Relaxed structures: Sc4Rh2CoZn

In Sc4Rh2CoZn, one Rh atom in 8 was replaced by Cu, Ag or Ir. All runs used one cell of 32 atoms, in which the atoms and the lattice relaxed.

Sc4Rh2CoZn (R-3m), relaxed in r2SCAN:
{"group": "R-3m", "cell": {"a": 4.537, "c": 22.362}, "sites": [["Co", "3a", 0, 0, 0], ["Rh", "6c", 0, 0, 0.25], ["Sc", "6c", 0, 0, 0.1205], ["Sc", "6c", 0, 0, 0.3718], ["Zn", "3b", 0, 0, 0.5]]}

Sc4Rh2CoZn (R-3m), relaxed in PBEsol:
{"group": "R-3m", "cell": {"a": 4.503, "c": 22.163}, "sites": [["Co", "3a", 0, 0, 0], ["Rh", "6c", 0, 0, 0.2498], ["Sc", "6c", 0, 0, 0.1203], ["Sc", "6c", 0, 0, 0.3716], ["Zn", "3b", 0, 0, 0.5]]}

Sc4Rh2CoZn (R-3m), relaxed in r2SCAN+rVV10:
{"group": "R-3m", "cell": {"a": 4.521, "c": 22.281}, "sites": [["Co", "3a", 0, 0, 0], ["Rh", "6c", 0, 0, 0.2499], ["Sc", "6c", 0, 0, 0.1206], ["Sc", "6c", 0, 0, 0.3718], ["Zn", "3b", 0, 0, 0.5]]}

Sc4Rh2CoZn (R-3m), relaxed in HSE06:
{"group": "R-3m", "cell": {"a": 4.533, "c": 22.437}, "sites": [["Co", "3a", 0, 0, 0], ["Rh", "6c", 0, 0, 0.2506], ["Sc", "6c", 0, 0, 0.1202], ["Sc", "6c", 0, 0, 0.3719], ["Zn", "3b", 0, 0, 0.5]]}

Cu substituting for Rh in Sc4Rh2CoZn (R-3m), 1 in 8, relaxed in r2SCAN:
{"group": "R3m", "cell": {"a": 9.08, "c": 22.375}, "sites": [["Co", "3a", 0, 0, 0.4998], ["Co", "9b", 0.0007, 0.5004, 0.5], ["Cu", "3a", 0, 0, 0.2486], ["Rh", "3a", 0, 0, 0.7488], ["Rh", "9b", 0.1668, 0.3335, 0.0838], ["Rh", "9b", 0.1672, 0.3343, 0.5832], ["Sc", "3a", 0, 0, 0.1283], ["Sc", "3a", 0, 0, 0.3799], ["Sc", "3a", 0, 0, 0.6204], ["Sc", "3a", 0, 0, 0.8713], ["Sc", "9b", 0.0004, 0.5002, 0.6204], ["Sc", "9b", 0.1669, 0.3337, 0.4617], ["Sc", "9b", 0.1671, 0.3343, 0.2051], ["Sc", "9b", 0.1673, 0.3346, 0.7129], ["Zn", "3a", 0, 0, 0.9995], ["Zn", "9b", 0.1678, 0.3355, 0.334]]}

Cu substituting for Rh in Sc4Rh2CoZn (R-3m), 1 in 8, relaxed in PBEsol:
{"group": "R3m", "cell": {"a": 9.013, "c": 22.165}, "sites": [["Co", "3a", 0, 0, 0.4998], ["Co", "9b", 0.0011, 0.5006, 0.4999], ["Cu", "3a", 0, 0, 0.2505], ["Rh", "3a", 0, 0, 0.7484], ["Rh", "9b", 0, 0.5, 0.7503], ["Rh", "9b", 0.1671, 0.3342, 0.5834], ["Sc", "3a", 0, 0, 0.1287], ["Sc", "3a", 0, 0, 0.3801], ["Sc", "3a", 0, 0, 0.6203], ["Sc", "3a", 0, 0, 0.8712], ["Sc", "9b", 0.0007, 0.5003, 0.6202], ["Sc", "9b", 0.1669, 0.3338, 0.4617], ["Sc", "9b", 0.1671, 0.3343, 0.2049], ["Sc", "9b", 0.1672, 0.3344, 0.713], ["Zn", "3a", 0, 0, 0.9998], ["Zn", "9b", 0.1672, 0.3344, 0.3336]]}

Cu substituting for Rh in Sc4Rh2CoZn (R-3m), 1 in 8, relaxed in r2SCAN+rVV10:
{"group": "R3m", "cell": {"a": 9.048, "c": 22.295}, "sites": [["Co", "3a", 0, 0, 0.5002], ["Co", "9b", 0.167, 0.334, 0.8333], ["Cu", "3a", 0, 0, 0.7515], ["Rh", "3a", 0, 0, 0.2512], ["Rh", "9b", 0.0002, 0.5001, 0.2496], ["Rh", "9b", 0.001, 0.5005, 0.7501], ["Sc", "3a", 0, 0, 0.1286], ["Sc", "3a", 0, 0, 0.3796], ["Sc", "3a", 0, 0, 0.6202], ["Sc", "3a", 0, 0, 0.8718], ["Sc", "9b", 0.0003, 0.5002, 0.8717], ["Sc", "9b", 0.0008, 0.5004, 0.1281], ["Sc", "9b", 0.0013, 0.5007, 0.6205], ["Sc", "9b", 0.1667, 0.3334, 0.7128], ["Zn", "3a", 0, 0, 0.0005], ["Zn", "9b", 0.0024, 0.5012, 0.9993]]}

Cu substituting for Rh in Sc4Rh2CoZn (R-3m), 1 in 8, relaxed in HSE06:
{"group": "R3m", "cell": {"a": 9.078, "c": 22.476}, "sites": [["Co", "3a", 0, 0, 0.4999], ["Co", "9b", 0.0015, 0.5008, 0.4999], ["Cu", "3a", 0, 0, 0.2475], ["Rh", "3a", 0, 0, 0.7492], ["Rh", "9b", 0.1667, 0.3334, 0.0846], ["Rh", "9b", 0.1673, 0.3346, 0.5823], ["Sc", "3a", 0, 0, 0.1282], ["Sc", "3a", 0, 0, 0.3808], ["Sc", "3a", 0, 0, 0.6201], ["Sc", "3a", 0, 0, 0.8712], ["Sc", "9b", 0.0018, 0.5009, 0.6201], ["Sc", "9b", 0.167, 0.3341, 0.4615], ["Sc", "9b", 0.1673, 0.3346, 0.7132], ["Sc", "9b", 0.1674, 0.3348, 0.2051], ["Zn", "3a", 0, 0, 0.9997], ["Zn", "9b", 0.1681, 0.3362, 0.3344]]}

Ag substituting for Rh in Sc4Rh2CoZn (R-3m), 1 in 8, relaxed in r2SCAN:
{"group": "R3m", "cell": {"a": 9.114, "c": 22.46}, "sites": [["Ag", "3a", 0, 0, 0.2509], ["Co", "3a", 0, 0, 0.5002], ["Co", "9b", 0.002, 0.501, 0.4998], ["Rh", "3a", 0, 0, 0.7491], ["Rh", "9b", 0.0006, 0.5003, 0.7503], ["Rh", "9b", 0.1667, 0.3334, 0.5828], ["Sc", "3a", 0, 0, 0.1267], ["Sc", "3a", 0, 0, 0.3829], ["Sc", "3a", 0, 0, 0.6213], ["Sc", "3a", 0, 0, 0.871], ["Sc", "9b", 0.0006, 0.5003, 0.3796], ["Sc", "9b", 0.0088, 0.5044, 0.6209], ["Sc", "9b", 0.168, 0.3359, 0.4612], ["Sc", "9b", 0.1701, 0.3402, 0.2041], ["Zn", "3a", 0, 0, 0.0013], ["Zn", "9b", 0.0004, 0.5002, 0.0001]]}

Ag substituting for Rh in Sc4Rh2CoZn (R-3m), 1 in 8, relaxed in PBEsol:
{"group": "R3m", "cell": {"a": 9.046, "c": 22.25}, "sites": [["Ag", "3a", 0, 0, 0.252], ["Co", "3a", 0, 0, 0.5003], ["Co", "9b", 0.0022, 0.5011, 0.4997], ["Rh", "3a", 0, 0, 0.7488], ["Rh", "9b", 0.0001, 0.5, 0.2497], ["Rh", "9b", 0.001, 0.5005, 0.7501], ["Sc", "3a", 0, 0, 0.127], ["Sc", "3a", 0, 0, 0.3831], ["Sc", "3a", 0, 0, 0.6212], ["Sc", "3a", 0, 0, 0.871], ["Sc", "9b", 0.0007, 0.5003, 0.3797], ["Sc", "9b", 0.0089, 0.5044, 0.6208], ["Sc", "9b", 0.168, 0.3359, 0.4613], ["Sc", "9b", 0.17, 0.34, 0.2039], ["Zn", "3a", 0, 0, 0.0014], ["Zn", "9b", 0.0014, 0.5007, 0.9998]]}

Ag substituting for Rh in Sc4Rh2CoZn (R-3m), 1 in 8, relaxed in r2SCAN+rVV10:
{"group": "R3m", "cell": {"a": 9.082, "c": 22.376}, "sites": [["Ag", "3a", 0, 0, 0.2509], ["Co", "3a", 0, 0, 0.5002], ["Co", "9b", 0.0018, 0.5009, 0.4998], ["Rh", "3a", 0, 0, 0.7491], ["Rh", "9b", 0.0006, 0.5003, 0.7502], ["Rh", "9b", 0.1667, 0.3334, 0.5829], ["Sc", "3a", 0, 0, 0.1267], ["Sc", "3a", 0, 0, 0.3827], ["Sc", "3a", 0, 0, 0.6213], ["Sc", "3a", 0, 0, 0.8711], ["Sc", "9b", 0.0005, 0.5003, 0.3795], ["Sc", "9b", 0.0085, 0.5042, 0.621], ["Sc", "9b", 0.1679, 0.3358, 0.4612], ["Sc", "9b", 0.17, 0.34, 0.2042], ["Zn", "3a", 0, 0, 0.0012], ["Zn", "9b", 0.0003, 0.5002, 0.0001]]}

Ag substituting for Rh in Sc4Rh2CoZn (R-3m), 1 in 8, relaxed in HSE06:
{"group": "R3m", "cell": {"a": 9.11, "c": 22.562}, "sites": [["Ag", "3a", 0, 0, 0.2495], ["Co", "3a", 0, 0, 0.5002], ["Co", "9b", 0.0023, 0.5012, 0.4997], ["Rh", "3a", 0, 0, 0.7497], ["Rh", "9b", 0.0006, 0.5003, 0.7511], ["Rh", "9b", 0.1669, 0.3338, 0.582], ["Sc", "3a", 0, 0, 0.1266], ["Sc", "3a", 0, 0, 0.3832], ["Sc", "3a", 0, 0, 0.621], ["Sc", "3a", 0, 0, 0.8709], ["Sc", "9b", 0.0005, 0.5003, 0.38], ["Sc", "9b", 0.0096, 0.5048, 0.6206], ["Sc", "9b", 0.168, 0.336, 0.4612], ["Sc", "9b", 0.1703, 0.3406, 0.2041], ["Zn", "3a", 0, 0, 0.0015], ["Zn", "9b", 0.1669, 0.3338, 0.3339]]}

Ir substituting for Rh in Sc4Rh2CoZn (R-3m), 1 in 8, relaxed in r2SCAN:
{"group": "R3m", "cell": {"a": 9.074, "c": 22.355}, "sites": [["Co", "3a", 0, 0, 0.5002], ["Co", "9b", 0.0004, 0.5002, 0.4999], ["Ir", "3a", 0, 0, 0.7497], ["Rh", "3a", 0, 0, 0.2497], ["Rh", "9b", 0.0003, 0.5001, 0.2501], ["Rh", "9b", 0.1667, 0.3334, 0.0833], ["Sc", "3a", 0, 0, 0.1282], ["Sc", "3a", 0, 0, 0.3797], ["Sc", "3a", 0, 0, 0.6216], ["Sc", "3a", 0, 0, 0.872], ["Sc", "9b", 0.0004, 0.5002, 0.3794], ["Sc", "9b", 0.1667, 0.3334, 0.9537], ["Sc", "9b", 0.167, 0.3341, 0.4614], ["Sc", "9b", 0.167, 0.3341, 0.2051], ["Zn", "3a", 0, 0, 0.0001], ["Zn", "9b", 0.0011, 0.5005, 0.9999]]}

Ir substituting for Rh in Sc4Rh2CoZn (R-3m), 1 in 8, relaxed in PBEsol:
{"group": "R3m", "cell": {"a": 9.007, "c": 22.159}, "sites": [["Co", "3a", 0, 0, 0.4998], ["Co", "9b", 0.167, 0.334, 0.8335], ["Ir", "3a", 0, 0, 0.2505], ["Rh", "3a", 0, 0, 0.7501], ["Rh", "9b", 0.0001, 0.5, 0.2502], ["Rh", "9b", 0.1668, 0.3336, 0.083], ["Sc", "3a", 0, 0, 0.128], ["Sc", "3a", 0, 0, 0.3786], ["Sc", "3a", 0, 0, 0.6202], ["Sc", "3a", 0, 0, 0.8717], ["Sc", "9b", 0.0002, 0.5001, 0.3797], ["Sc", "9b", 0.0006, 0.5003, 0.8718], ["Sc", "9b", 0.0007, 0.5003, 0.1284], ["Sc", "9b", 0.1668, 0.3335, 0.9538], ["Zn", "3a", 0, 0, 0], ["Zn", "9b", 0.1671, 0.3342, 0.3334]]}

Ir substituting for Rh in Sc4Rh2CoZn (R-3m), 1 in 8, relaxed in r2SCAN+rVV10:
{"group": "R3m", "cell": {"a": 9.043, "c": 22.275}, "sites": [["Co", "3a", 0, 0, 0.4998], ["Co", "9b", 0.1669, 0.3338, 0.8334], ["Ir", "3a", 0, 0, 0.2504], ["Rh", "3a", 0, 0, 0.7502], ["Rh", "9b", 0, 0.5, 0.2501], ["Rh", "9b", 0.1668, 0.3336, 0.0832], ["Sc", "3a", 0, 0, 0.1279], ["Sc", "3a", 0, 0, 0.3783], ["Sc", "3a", 0, 0, 0.6204], ["Sc", "3a", 0, 0, 0.8719], ["Sc", "9b", 0.0001, 0.5001, 0.3795], ["Sc", "9b", 0.0006, 0.5003, 0.872], ["Sc", "9b", 0.0007, 0.5003, 0.1282], ["Sc", "9b", 0.1668, 0.3336, 0.954], ["Zn", "3a", 0, 0, 0], ["Zn", "9b", 0.1671, 0.3343, 0.3334]]}

Ir substituting for Rh in Sc4Rh2CoZn (R-3m), 1 in 8, relaxed in HSE06:
{"group": "R3m", "cell": {"a": 9.067, "c": 22.426}, "sites": [["Co", "3a", 0, 0, 0.4998], ["Co", "9b", 0.1669, 0.3339, 0.8335], ["Ir", "3a", 0, 0, 0.2499], ["Rh", "3a", 0, 0, 0.751], ["Rh", "9b", 0.0001, 0.5001, 0.2494], ["Rh", "9b", 0.1667, 0.3335, 0.0838], ["Sc", "3a", 0, 0, 0.1279], ["Sc", "3a", 0, 0, 0.3784], ["Sc", "3a", 0, 0, 0.6201], ["Sc", "3a", 0, 0, 0.8719], ["Sc", "9b", 0.0003, 0.5001, 0.3798], ["Sc", "9b", 0.0007, 0.5003, 0.872], ["Sc", "9b", 0.0008, 0.5004, 0.1281], ["Sc", "9b", 0.1668, 0.3336, 0.9537], ["Zn", "3a", 0, 0, 0.0001], ["Zn", "9b", 0.1669, 0.3338, 0.3332]]}
